Ta3Fe2NiC (Fd-3m)

The starting structure is that of Nb3Ni3C (Fd-3m), with the Ni on one of its sites replaced by Fe, and Nb replaced by Ta.

Method
VASP relaxed the atoms and the lattice in PBE, with PBE PAW potentials (C, Fe_pv, Ni_pv, Ta_pv), a 520 eV cutoff, Gaussian smearing of 0.1 eV and 4×4×4 k-points along the computed cell's own vectors. The spins are collinear and spin–orbit coupling is left out, so no moment has an orbital part. An atom's moment is the part within a sphere round it, so the atoms' moments needn't add up to the cell's. In a test, such moments on V to Ni lay typically 0.2 to 0.4 μB from measured ordered moments. In a test, a search of spin orders like the one below ended with antiparallel spins for three in four known antiferromagnets, and with parallel ones for seven in eight ferromagnets.

Computing times, on virtual CPUs of a shared Intel Xeon server
Method | k-points | Work | Runs | Total CPU time
PBE (VASP) | 4×4×4 | 1 cell of 28 atoms, relaxed | 4 | 4.1 h
A total includes any relaxation, mostly from another method's geometry, and further runs for band edges, spin states, other properties or references, whose cells and meshes can differ.

The PBE formation energy is against the pure elements, each relaxed by the same method, and has no fitted corrections. In a test on known compounds, such values lay typically 0.05 eV per atom from measured enthalpies, and over 0.18 in one case of ten. It doesn't show whether the crystal is stable against other compounds.

Structure
The crystal is cubic, Fd-3m (No. 227, origin choice 1), with a = 11.330 Å. These and the sites are of the conventional cell, and the computed one has 28 atoms.

Element | Site | Position | Spin moment in PBE (μB)
C | 16c | 0.1250, 0.1250, 0.1250 | 0.00
Fe | 32e | 0.0781, 0.0781, 0.4219 | 0.90
Ni | 16d | 0.1250, 0.1250, 0.6250 | 0.30
Ta | 48f | 0, 0, 0.1966 | −0.08

Results
Property | Method and value
Net spin moment of the 28-atom cell | PBE gives 6.84 μB
Formation energy | PBE gives −0.311 eV/atom
Volume | PBE gives 12.99 Å³ per atom

In PBE the state given has parallel spins, and no gap or one of under 0.1 eV. Its spins started with sizes of 3 μB on Fe and 1.5 μB on Ni. The crystal was first relaxed from a start with parallel spins, and two other patterns of signs were then tried at that geometry. The first state is the one given. The nearest other had antiparallel spins that cancel, and lay 5 meV per atom of Fe above it. So small a difference leaves the true order open. The relaxation kept the symmetry of the atoms and their starting spins. Any distortions of under 0.02 Å were then averaged out.